Relaxed structures: ZrVMoSi6

Biaxial strain was applied to ZrVMoSi6 in the (001) plane. Positive strain is tensile. Indices refer to the conventional cell of the ordered crystal (P2). The atoms and the rest of the lattice relaxed, so that the only stress is the imposed one.

ZrVMoSi6 (P2), -0.8% biaxial strain in the (001) plane, relaxed in PBEsol (VASP):
{"group": "P2", "cell": {"a": 4.662, "b": 6.446, "c": 4.728, "beta": 118.94}, "sites": [["Mo", "1b", 0, 0.0024, 0.5], ["Si", "2e", 0.1515, 0.6728, 0.317], ["Si", "2e", 0.1626, 0.3361, 0.8475], ["Si", "2e", 0.3272, 0.991, 0.1531], ["V", "1c", 0.5, 0.665, 0], ["Zr", "1d", 0.5, 0.3329, 0.5]]}

ZrVMoSi6 (P2), +0.8% biaxial strain in the (001) plane, relaxed in PBEsol (VASP):
{"group": "P2", "cell": {"a": 4.714, "b": 6.55, "c": 4.737, "beta": 119.46}, "sites": [["Mo", "1c", 0.5, 0.9987, 0], ["Si", "2e", 0.1538, 0.0094, 0.3272], ["Si", "2e", 0.1562, 0.6635, 0.8405], ["Si", "2e", 0.32, 0.3269, 0.1537], ["V", "1b", 0, 0.3352, 0.5], ["Zr", "1d", 0.5, 0.6663, 0.5]]}

ZrVMoSi6 (P2), +1.6% biaxial strain in the (001) plane, relaxed in PBEsol (VASP):
{"group": "P2", "cell": {"a": 4.709, "b": 6.602, "c": 4.763, "beta": 119.46}, "sites": [["Mo", "1c", 0.5, 0.0006, 0], ["Si", "2e", 0.1666, 0.6732, 0.8452], ["Si", "2e", 0.1732, 0.9904, 0.3274], ["Si", "2e", 0.3159, 0.3367, 0.1578], ["V", "1d", 0.5, 0.6647, 0.5], ["Zr", "1b", 0, 0.3341, 0.5]]}

ZrVMoSi6 (P2), +1.6% biaxial strain in the (001) plane, other dimensions held, relaxed in PBEsol (VASP):
{"group": "P2", "cell": {"a": 4.739, "b": 6.602, "c": 4.774, "beta": 119.59}, "sites": [["Mo", "1c", 0.5, 0.999, 0], ["Si", "2e", 0.154, 0.0095, 0.3275], ["Si", "2e", 0.1568, 0.6637, 0.8412], ["Si", "2e", 0.3204, 0.3266, 0.1539], ["V", "1b", 0, 0.3352, 0.5], ["Zr", "1d", 0.5, 0.6661, 0.5]]}
